Cu8In2SnPbSb4 (Cmmm)

This crystal was derived from Au4InSnSb2 (Fmmm) by replacing 50% of the Sn by Pb in an ordered pattern, then replacing Au by Cu.

Method
The geometry is from r2SCAN (500 eV cutoff) under symmetry constraints. Values from PBEsol follow a separate relaxation.

Computing times, on virtual CPUs of a shared AMD EPYC server
Method | k-points | One run
r2SCAN | 5×5×4 | 64 s on 2 CPUs
PBEsol | 5×5×4 | 78 s on 1 CPU
One run is the wall time to compute the 16-atom cell from scratch, at fixed geometry with those k-points, plus any analysis of its bands, orbitals and charges, which differs between methods.

The cell's proportions changed by 25% as it relaxed. A machine-learned potential finds that this structure, once disturbed, distorts and gains at least 96 meV per atom. The density of states is a broadened average over interpolated bands, and can be 20% or more from the value at the Fermi level itself.

Structure
The crystal is orthorhombic, Cmmm (No. 65), with a = 8.059 Å, b = 10.984 Å, c = 7.145 Å. Its sites are In 2a (0, 0, 0), 2c (0, 1/2, 1/2); Pb 2d (0, 0, 1/2); Sn 2b (0, 1/2, 0); Sb 8m (1/4, 1/4, 0.250); Cu 8o (0.255, 0, 0.243), 4j (0, 0.2556, 1/2), 4i (0, 0.2514, 0).

Properties
Property | r2SCAN | PBEsol
Formation energy (eV/atom) | 0.228 | 0.206
Volume per atom (Å³) | 19.76 | 19.17
Density of states within 0.4 eV of E_F (states/eV per atom) | 0.41 | 0.40
Highest phonon at Γ (cm⁻¹) | n/a | 190

It has no band gap in r2SCAN. With 6×6×5 k-points in place of 5×5×4, r2SCAN gives a density of states within 0.4 eV of E_F of 0.45 states/eV per atom. The hybrid HSE06 in a DFT program has no result, as it relaxes the crystal to another structure. The hybrid HSEsol in a DFT program has no result, as it relaxes the crystal to another structure.

Stability
At 0 K, PBEsol finds it unstable, with imaginary vibration at the zone centre (down to 76i cm⁻¹). In r2SCAN it is unstable against its elements.